Crystal record: SnSbAs2 (R3m)

The starting structure is a calculated one from the Alexandria database (agm005110353).

Structure relaxed by r2SCAN+rVV10 in our DFT code. Relaxed separately: rVV10 (our DFT code).

Computing times, on virtual CPUs of a shared AMD EPYC server
Method | k-points | One run
r2SCAN+rVV10 (our DFT code) | 11×11×11 | 89 s on 1 CPU
r2SCAN+rVV10 (VASP) | 11×11×11 | not given
rVV10 (our DFT code) | 11×11×11 | 71 s on 1 CPU
v2-sregTM (VASP) | 11×11×11 | not given
r2SCAN (VASP) | 11×11×11 | not given
HSE06 (our DFT code) | 10×10×10 | 51 s on 12 CPUs
One run is the wall time to compute the 4-atom cell from scratch, at fixed geometry with those k-points, plus any analysis of its bands, orbitals and charges, which differs between methods.

The density of states is a broadened average over interpolated bands, and can be 20% or more from the value at the Fermi level itself.

The crystal is trigonal (R3m). Its primitive cell in POSCAR format:
SnSbAs2
1.0
-3.9522 0 0
1.9761 -3.4227 0
1.9761 1.1409 7.5389
As Sn Sb
2 1 1
Direct
0.8227 0.4113 0.234
0.4896 0.2448 0.7344
0.953 0.9765 0.9295
0.6217 0.8109 0.4326

At 0 K, rVV10 finds almost no stiffness against one strain, though local-orbital LDA in the program CP2K finds no imaginary vibration at the zone centre. In r2SCAN+rVV10 it is unstable against its elements.

Property | Method and value
Formation energy (eV/atom) | r2SCAN+rVV10 gives 0.057, rVV10 gives 0.054
Density of states within 0.4 eV of E_F (states/eV per atom) | r2SCAN+rVV10 gives 0.40, rVV10 gives 0.48